Orthorhombic HfTaNb6 from first principles

The starting structure is a calculated one from the Alexandria database (agm005751128).

How was it computed?
The geometry is from r2SCAN (our DFT code, 500 eV cutoff) under symmetry constraints. Values from PBEsol (our DFT code), the machine-learned potential PET-OMat-S and the hybrid HSE06 (our DFT code) follow a separate relaxation.

Computing times, on virtual CPUs of a shared AMD EPYC server
Method | k-points | One run
r2SCAN (our DFT code) | 8×7×7 | 84 s on 2 CPUs
r2SCAN (VASP) | 8×7×7 | not given
PBEsol (our DFT code) | 8×7×7 | 44 s on 2 CPUs
MS-B86bl (VASP) | 8×7×7 | not given
r2SCAN+rVV10 (our DFT code) | 8×7×7 | 56 s on 1 CPU
HSE06 (our DFT code) | 8×7×7 | 87 s on 8 CPUs
HISS (our DFT code) | 8×7×7 | 83 s on 8 CPUs
PET-OMat-S | n/a | under 1 s on 1 CPU
One run is the wall time to compute the 8-atom cell from scratch, at fixed geometry with those k-points, plus any analysis of its bands, orbitals and charges, which differs between methods.

HSE06 tends to make a metal's bands too wide and its moments too large, so a GGA is often nearer to measurement. The density of states is a broadened average over interpolated bands, and can be 20% or more from the value at the Fermi level itself.

Where are the atoms?
{"space_group": "Amm2 (No. 38)", "abc_angstrom": [4.633, 6.72, 9.513], "angles": [90, 90, 90], "sites": [["Nb", "2a", 0, 0, 0.5089], ["Nb", "2b", 0.5, 0, 0.2493], ["Nb", "4d", 0, 0.2438, 0.2549], ["Nb", "4e", 0.5, 0.267, 0.0058], ["Hf", "2a", 0, 0, 0.998], ["Ta", "2b", 0.5, 0, 0.7645]]}

What is known of its stability?
At 0 K, PBEsol finds no imaginary vibration at the zone centre. In r2SCAN it is unstable against its elements.

What does the calculation predict?
Property | r2SCAN | PBEsol | PET-OMat-S | HSE06
Formation energy (eV/atom) | 0.033 | 0.031 | 0.034 | 0.046
Bulk modulus (GPa) | n/a | 172 | 154 | 167
Density of states within 0.4 eV of E_F (states/eV per atom) | 1.31 | 1.38 | n/a | 1.04
Shear modulus (GPa) | n/a | n/a | 21 | 39